Hg2AsBr (R3m)

This crystal was derived from Hg2AsCl (R3m; itself made from CdTe by substitution) by replacing Cl by Br.

Structure relaxed by PBEsol in the program Quantum ESPRESSO. Relaxed separately: the machine-learned potential PET-MAD-S 1.6.

Computing times, on virtual CPUs of a shared server
Method | k-points | One run
PBEsol (Quantum ESPRESSO) | 10×10×10 | 3.1 min on 4 CPUs
PET-MAD-S 1.6 | n/a | under 1 s on 1 CPU
One run is the wall time to compute the 4-atom cell from scratch, at fixed geometry with those k-points, plus any analysis of its bands, orbitals and charges, which differs between methods.

A machine-learned potential finds that this structure, once disturbed, distorts and gains at least 31 meV per atom. The formation energy's elemental references include the Br2 molecule.

The crystal is trigonal (R3m). Its primitive cell in POSCAR format:
Hg2AsBr
1.0
-4.4649 0 0
2.2325 -3.8667 0
2.2325 1.2889 7.2543
Br As Hg
1 1 2
Direct
0.7563 0.3782 0.1345
0.7305 0.8653 0.5958
0.963 0.9815 0.9446
0.0501 0.525 0.5751

Method | Formation energy (eV/atom) | Volume per atom (Å³)
PBEsol | −0.149 | 31.31
PET-MAD-S 1.6 | −0.217 | 31.89

It has no band gap in PBEsol. Local-orbital RPBE in the program SIESTA disagrees on the volume per atom, giving 37.85 Å³.

At 0 K, PET-MAD-S 1.6 finds a vibration that is very soft or unstable.